Relaxed structures: ZrCo2Sn

In ZrCo2Sn, a fraction x of the Zr atoms was replaced by Ti. Every composition used one cell of 12 atoms with 3 of these sites, and the atoms and the lattice relaxed.

ZrCo2Sn (I4/mmm), spin-polarized, relaxed in r2SCAN (our DFT code):
{"group": "I4/mmm", "cell": {"a": 4.427, "c": 6.263}, "sites": [["Co", "4d", 0, 0.5, 0.25], ["Sn", "2b", 0, 0, 0.5], ["Zr", "2a", 0, 0, 0]]}

ZrCo2Sn (started in I4/mmm), spin-polarized, relaxed in PBEsol (our DFT code):
{"group": "Fm-3m", "cell": {"a": 6.203}, "sites": [["Co", "8c", 0.25, 0.25, 0.25], ["Sn", "4b", 0, 0, 0.5], ["Zr", "4a", 0, 0, 0]]}

ZrCo2Sn (I4/mmm), spin-polarized, relaxed in BEEF-vdW (VASP):
{"group": "I4/mmm", "cell": {"a": 4.458, "c": 6.306}, "sites": [["Co", "4d", 0, 0.5, 0.25], ["Sn", "2b", 0, 0, 0.5], ["Zr", "2a", 0, 0, 0]]}

ZrCo2Sn (started in I4/mmm), spin-polarized, relaxed in HSE06 (our DFT code):
{"group": "Immm", "cell": {"a": 4.455, "b": 4.456, "c": 6.299}, "sites": [["Co", "4j", 0, 0.5, 0.2499], ["Sn", "2c", 0, 0, 0.5], ["Zr", "2a", 0, 0, 0]]}

ZrCo2Sn (started in I4/mmm), spin-polarized, relaxed in HISS (our DFT code):
{"group": "Immm", "cell": {"a": 4.464, "b": 4.466, "c": 6.313}, "sites": [["Co", "4j", 0, 0.5, 0.25], ["Sn", "2c", 0, 0, 0.5], ["Zr", "2a", 0, 0, 0]]}

Zr2TiCo6Sn3 (Immm), spin-polarized, relaxed in PBEsol (our DFT code):
{"group": "Immm", "cell": {"a": 4.34, "b": 6.145, "c": 13.024}, "sites": [["Co", "4h", 0, 0.2619, 0.5], ["Co", "8l", 0, 0.2431, 0.1623], ["Sn", "2d", 0, 0.5, 0], ["Sn", "4j", 0, 0.5, 0.3329], ["Ti", "2a", 0, 0, 0], ["Zr", "4i", 0, 0, 0.3342]]}

Zr2TiCo6Sn3 (Immm), spin-polarized, relaxed in BEEF-vdW (VASP):
{"group": "Immm", "cell": {"a": 4.411, "b": 6.246, "c": 13.236}, "sites": [["Co", "4h", 0, 0.2616, 0.5], ["Co", "8l", 0, 0.2434, 0.1625], ["Sn", "2d", 0, 0.5, 0], ["Sn", "4j", 0, 0.5, 0.3329], ["Ti", "2a", 0, 0, 0], ["Zr", "4i", 0, 0, 0.3341]]}

ZrTi2Co6Sn3 (Immm), spin-polarized, relaxed in PBEsol (our DFT code):
{"group": "Immm", "cell": {"a": 4.294, "b": 6.081, "c": 12.884}, "sites": [["Co", "4h", 0, 0.2385, 0.5], ["Co", "8l", 0, 0.2551, 0.1699], ["Sn", "2d", 0, 0.5, 0], ["Sn", "4j", 0, 0.5, 0.3335], ["Ti", "4i", 0, 0, 0.3326], ["Zr", "2a", 0, 0, 0]]}

TiCo2Sn (I4/mmm), spin-polarized, relaxed in r2SCAN (our DFT code):
{"group": "I4/mmm", "cell": {"a": 4.282, "c": 6.058}, "sites": [["Co", "4d", 0, 0.5, 0.25], ["Sn", "2b", 0, 0, 0.5], ["Ti", "2a", 0, 0, 0]]}

TiCo2Sn (started in I4/mmm), spin-polarized, relaxed in PBEsol (our DFT code):
{"group": "Fm-3m", "cell": {"a": 6.006}, "sites": [["Co", "8c", 0.25, 0.25, 0.25], ["Sn", "4b", 0, 0, 0.5], ["Ti", "4a", 0, 0, 0]]}

TiCo2Sn (started in I4/mmm), spin-polarized, relaxed in BEEF-vdW (VASP):
{"group": "Fm-3m", "cell": {"a": 6.102}, "sites": [["Co", "8c", 0.25, 0.25, 0.25], ["Sn", "4b", 0, 0, 0.5], ["Ti", "4a", 0, 0, 0]]}
